Relaxed structures: InGaCl2Br2

Biaxial strain was applied to InGaCl2Br2 in the (100) plane. Positive strain is tensile. Indices refer to the conventional cell of the ordered crystal (C2/m). The atoms and the rest of the lattice relaxed, so that the only stress is the imposed one.

InGaCl2Br2 (C2/m), unstable to distortion according to a learned potential, relaxed in rev-vdW-DF2 (Quantum ESPRESSO):
{"group": "C2/m", "cell": {"a": 11.597, "b": 3.702, "c": 8.172, "beta": 112.19}, "sites": [["Br", "4i", 0.1544, 0, 0.3044], ["Cl", "4i", 0.1151, 0.5, 0.9238], ["Ga", "2a", 0, 0, 0], ["In", "2d", 0, 0.5, 0.5]]}

InGaCl2Br2 (C2/m), -2% biaxial strain in the (100) plane, relaxed in rev-vdW-DF2 (Quantum ESPRESSO):
{"group": "C2/m", "cell": {"a": 11.734, "b": 3.628, "c": 8.008, "beta": 111.11}, "sites": [["Br", "4i", 0.1537, 0, 0.3041], ["Cl", "4i", 0.1148, 0.5, 0.9193], ["Ga", "2a", 0, 0, 0], ["In", "2d", 0, 0.5, 0.5]]}

InGaCl2Br2 (C2/m), -1% biaxial strain in the (100) plane, relaxed in rev-vdW-DF2 (Quantum ESPRESSO):
{"group": "C2/m", "cell": {"a": 11.671, "b": 3.665, "c": 8.09, "beta": 111.63}, "sites": [["Br", "4i", 0.154, 0, 0.3042], ["Cl", "4i", 0.1149, 0.5, 0.9215], ["Ga", "2a", 0, 0, 0], ["In", "2d", 0, 0.5, 0.5]]}

InGaCl2Br2 (C2/m), +1% biaxial strain in the (100) plane, relaxed in rev-vdW-DF2 (Quantum ESPRESSO):
{"group": "C2/m", "cell": {"a": 11.52, "b": 3.739, "c": 8.253, "beta": 112.77}, "sites": [["Br", "4i", 0.155, 0, 0.3046], ["Cl", "4i", 0.1155, 0.5, 0.9262], ["Ga", "2a", 0, 0, 0], ["In", "2d", 0, 0.5, 0.5]]}

InGaCl2Br2 (C2/m), +2% biaxial strain in the (100) plane, relaxed in rev-vdW-DF2 (Quantum ESPRESSO):
{"group": "C2/m", "cell": {"a": 11.467, "b": 3.776, "c": 8.335, "beta": 113.33}, "sites": [["Br", "4i", 0.1552, 0, 0.3047], ["Cl", "4i", 0.1157, 0.5, 0.9287], ["Ga", "2a", 0, 0, 0], ["In", "2d", 0, 0.5, 0.5]]}

InGaCl2Br2 (C2/m), +2% biaxial strain in the (100) plane, other dimensions held, relaxed in rev-vdW-DF2 (Quantum ESPRESSO):
{"group": "C2/m", "cell": {"a": 11.631, "b": 3.776, "c": 8.335, "beta": 112.59}, "sites": [["Br", "4i", 0.1519, 0, 0.3027], ["Cl", "4i", 0.1147, 0.5, 0.9278], ["Ga", "2a", 0, 0, 0], ["In", "2d", 0, 0.5, 0.5]]}
